Monoclinic HfVPd2Si2 from first principles

HfVPd2Si2 was built from HfNbPd2Si2 (P21/m; itself made from HfPdSi by substitution) by replacing Nb by V.

Method
VASP relaxed the cell in PBEsol, with PBE PAW potentials (Si, V_sv, Pd, Hf_pv), a 500 eV cutoff, Gaussian smearing of 0.1 eV. That geometry also served for r2SCAN (VASP). A copy was also relaxed with the machine-learned potential PET-OMat-S.

Computing times, on virtual CPUs of a shared server
Method | k-points | One run
PBEsol (VASP) | 5×9×4 | 3 min on 8 CPUs
r2SCAN (VASP) | 5×9×4 | 4.5 min on 12 CPUs
PET-OMat-S | n/a | under 1 s on 1 CPU
One run is the wall time to compute the 12-atom cell from scratch, at fixed geometry with those k-points, plus any analysis of its bands, orbitals and charges, which differs between methods.

The density of states is a broadened average over interpolated bands, and can be 20% or more from the value at the Fermi level itself. The spins were started parallel, and another order may lie lower.

Properties
Formation energy (eV/atom): PBEsol gives −0.789, PET-OMat-S gives −0.721
Spin moment per atom (μB): PBEsol gives 0.10, r2SCAN gives 0.18
Volume per atom (Å³): PBEsol gives 14.67, PET-OMat-S gives 15.20
Bulk modulus (GPa): PET-OMat-S gives 165
Density of states within 0.4 eV of E_F (states/eV per atom): PBEsol gives 0.57, r2SCAN gives 0.43

It has no band gap in PBEsol.

Stability
At 0 K, PET-OMat-S finds no imaginary vibration in a supercell of 48 atoms.

Structure
{"space_group": "P21/m (No. 11)", "abc_angstrom": [6.313, 3.775, 7.388], "angles": [90, 90.97, 90], "sites": [["Si", "2e", 0.2752, 0.25, 0.136], ["Si", "2e", 0.7346, 0.25, 0.3827], ["V", "2e", 0.5298, 0.25, 0.6707], ["Pd", "2e", 0.1456, 0.25, 0.4414], ["Pd", "2e", 0.6482, 0.25, 0.0624], ["Hf", "2e", 0.0311, 0.25, 0.82]]}